Relaxed structures: Ti2Ru2NiAl

One point defect at a time was put into Ti2Ru2NiAl: Al-on-Ti antisite (next to 3 Al, 3 Ni, 5 Ru and 3 Ti); Ru vacancy (next to 3 Al, 3 Ni, 3 Ru and 5 Ti). The perfect cell has 36 atoms. Its lattice was held, and the atoms relaxed.

Ti2Ru2NiAl (P3m1), relaxed in r2SCAN:
{"group": "P3m1", "cell": {"a": 4.243, "c": 5.25}, "sites": [["Al", "1b", "1/3", "2/3", 0.3368], ["Ni", "1a", 0, 0, 0.5031], ["Ru", "1b", "1/3", "2/3", 0.83], ["Ru", "1c", "2/3", "1/3", 0.1633], ["Ti", "1a", 0, 0, 0.0121], ["Ti", "1c", "2/3", "1/3", 0.6546]]}

Ti2Ru2NiAl (P3m1), relaxed in PBEsol:
{"group": "P3m1", "cell": {"a": 4.223, "c": 5.221}, "sites": [["Al", "1b", "1/3", "2/3", 0.3376], ["Ni", "1a", 0, 0, 0.5023], ["Ru", "1b", "1/3", "2/3", 0.8311], ["Ru", "1c", "2/3", "1/3", 0.1631], ["Ti", "1a", 0, 0, 0.0109], ["Ti", "1c", "2/3", "1/3", 0.655]]}

A neutral Al-on-Ti antisite (next to 3 Al, 3 Ni, 5 Ru and 3 Ti) in Ti2Ru2NiAl (P3m1), 36-atom cell, relaxed in r2SCAN:
{"group": "P31m", "cell": {"a": 7.35, "c": 10.5}, "sites": [["Al", "1a", 0, 0, 0.669], ["Al", "3c", 0, 0.666, 0.831], ["Al", "3c", 0, 0.6666, 0.3324], ["Ni", "3c", 0, 0.3299, 0.748], ["Ni", "3c", 0, 0.3336, 0.249], ["Ru", "1a", 0, 0, 0.4177], ["Ru", "1a", 0, 0, 0.9167], ["Ru", "2b", "1/3", "2/3", 0.4186], ["Ru", "2b", "1/3", "2/3", 0.9179], ["Ru", "3c", 0, 0.6632, 0.5858], ["Ru", "3c", 0, 0.6658, 0.0847], ["Ti", "1a", 0, 0, 0.1719], ["Ti", "2b", "1/3", "2/3", 0.173], ["Ti", "2b", "1/3", "2/3", 0.6722], ["Ti", "3c", 0, 0.3308, 0.4958], ["Ti", "3c", 0, 0.3319, 0.9937]]}

A neutral Al-on-Ti antisite (next to 3 Al, 3 Ni, 5 Ru and 3 Ti) in Ti2Ru2NiAl (P3m1), 36-atom cell, relaxed in PBEsol:
{"group": "P31m", "cell": {"a": 7.315, "c": 10.442}, "sites": [["Al", "1a", 0, 0, 0.6689], ["Al", "3c", 0, 0.6653, 0.8309], ["Al", "3c", 0, 0.6665, 0.332], ["Ni", "3c", 0, 0.3295, 0.7483], ["Ni", "3c", 0, 0.3333, 0.2492], ["Ru", "1a", 0, 0, 0.4178], ["Ru", "1a", 0, 0, 0.917], ["Ru", "2b", "1/3", "2/3", 0.4188], ["Ru", "2b", "1/3", "2/3", 0.9182], ["Ru", "3c", 0, 0.6631, 0.5853], ["Ru", "3c", 0, 0.6657, 0.0844], ["Ti", "1a", 0, 0, 0.1716], ["Ti", "2b", "1/3", "2/3", 0.1728], ["Ti", "2b", "1/3", "2/3", 0.672], ["Ti", "3c", 0, 0.3308, 0.4962], ["Ti", "3c", 0, 0.3316, 0.9942]]}

A neutral Ru vacancy (next to 3 Al, 3 Ni, 3 Ru and 5 Ti) in Ti2Ru2NiAl (P3m1), 36-atom cell, relaxed in r2SCAN:
{"group": "P31m", "cell": {"a": 7.35, "c": 10.5}, "sites": [["Al", "3c", 0, 0.666, 0.8331], ["Al", "3c", 0, 0.6663, 0.3324], ["Ni", "3c", 0, 0.3316, 0.248], ["Ni", "3c", 0, 0.3395, 0.7459], ["Ru", "1a", 0, 0, 0.4192], ["Ru", "2b", "1/3", "2/3", 0.4192], ["Ru", "2b", "1/3", "2/3", 0.92], ["Ru", "3c", 0, 0.6632, 0.0849], ["Ru", "3c", 0, 0.6696, 0.5865], ["Ti", "1a", 0, 0, 0.171], ["Ti", "1a", 0, 0, 0.6792], ["Ti", "2b", "1/3", "2/3", 0.1704], ["Ti", "2b", "1/3", "2/3", 0.6738], ["Ti", "3c", 0, 0.3148, 0.9904], ["Ti", "3c", 0, 0.3335, 0.4941]]}

A neutral Ru vacancy (next to 3 Al, 3 Ni, 3 Ru and 5 Ti) in Ti2Ru2NiAl (P3m1), 36-atom cell, relaxed in PBEsol:
{"group": "P31m", "cell": {"a": 7.315, "c": 10.442}, "sites": [["Al", "3c", 0, 0.6663, 0.332], ["Al", "3c", 0, 0.6681, 0.8329], ["Ni", "3c", 0, 0.3314, 0.2481], ["Ni", "3c", 0, 0.3401, 0.7461], ["Ru", "1a", 0, 0, 0.4194], ["Ru", "2b", "1/3", "2/3", 0.4194], ["Ru", "2b", "1/3", "2/3", 0.9202], ["Ru", "3c", 0, 0.6626, 0.0845], ["Ru", "3c", 0, 0.6696, 0.5859], ["Ti", "1a", 0, 0, 0.1709], ["Ti", "1a", 0, 0, 0.6781], ["Ti", "2b", "1/3", "2/3", 0.1704], ["Ti", "2b", "1/3", "2/3", 0.6739], ["Ti", "3c", 0, 0.3148, 0.9909], ["Ti", "3c", 0, 0.3336, 0.4946]]}
